Relaxed structures: SrSnO3

In SrSnO3, every Sn atom was replaced by Ti or Pb. Each began in the structure of SrSnO3, and the atoms and the lattice relaxed within its symmetry.

SrTiO3 (Pm-3m), relaxed in PBEsol (GPAW):
{"group": "Pm-3m", "cell": {"a": 3.899}, "sites": [["O", "3d", 0, 0, 0.5], ["Sr", "1b", 0.5, 0.5, 0.5], ["Ti", "1a", 0, 0, 0]]}

SrPbO3 (Pm-3m), unstable to distortion according to a learned potential, relaxed in PBEsol (GPAW):
{"group": "Pm-3m", "cell": {"a": 4.222}, "sites": [["O", "3d", 0, 0, 0.5], ["Pb", "1a", 0, 0, 0], ["Sr", "1b", 0.5, 0.5, 0.5]]}

SrPbO3 (Pm-3m), unstable to distortion according to a learned potential, relaxed in AM05 (VASP):
{"group": "Pm-3m", "cell": {"a": 4.266}, "sites": [["O", "3d", 0, 0, 0.5], ["Pb", "1a", 0, 0, 0], ["Sr", "1b", 0.5, 0.5, 0.5]]}

SrPbO3 (Pm-3m), unstable to distortion according to a learned potential, relaxed in r2SCAN (VASP):
{"group": "Pm-3m", "cell": {"a": 4.238}, "sites": [["O", "3d", 0, 0, 0.5], ["Pb", "1a", 0, 0, 0], ["Sr", "1b", 0.5, 0.5, 0.5]]}

SrTiO3 (Pm-3m), held on the lattice of SrSnO3, relaxed in PBEsol (GPAW):
{"group": "Pm-3m", "cell": {"a": 4.055}, "sites": [["O", "3d", 0, 0, 0.5], ["Sr", "1b", 0.5, 0.5, 0.5], ["Ti", "1a", 0, 0, 0]]}

SrTiO3 (Pm-3m), held on the lattice of SrSnO3, relaxed in AM05 (VASP):
{"group": "Pm-3m", "cell": {"a": 4.072}, "sites": [["O", "3d", 0, 0, 0.5], ["Sr", "1b", 0.5, 0.5, 0.5], ["Ti", "1a", 0, 0, 0]]}

SrTiO3 (Pm-3m), held on the lattice of SrSnO3, relaxed in r2SCAN (VASP):
{"group": "Pm-3m", "cell": {"a": 4.067}, "sites": [["O", "3d", 0, 0, 0.5], ["Sr", "1b", 0.5, 0.5, 0.5], ["Ti", "1a", 0, 0, 0]]}
